Relaxed structures: Bi2Ga2Al2O9

In Bi2Ga2Al2O9, every O atom was replaced by S or Se. Each began in the structure of Bi2Ga2Al2O9, and the atoms and the lattice relaxed within its symmetry.

Bi2Ga2Al2O9 (Pbam), relaxed in PBEsol (VASP):
{"group": "Pbam", "cell": {"a": 7.817, "b": 8.221, "c": 5.774}, "sites": [["Al", "4f", 0, 0.5, 0.2428], ["Bi", "4h", 0.1663, 0.8339, 0.5], ["Ga", "4g", 0.1518, 0.1659, 0], ["O", "2a", 0, 0, 0], ["O", "4g", 0.1284, 0.5893, 0], ["O", "4h", 0.1435, 0.5696, 0.5], ["O", "8i", 0.1276, 0.2994, 0.258]]}
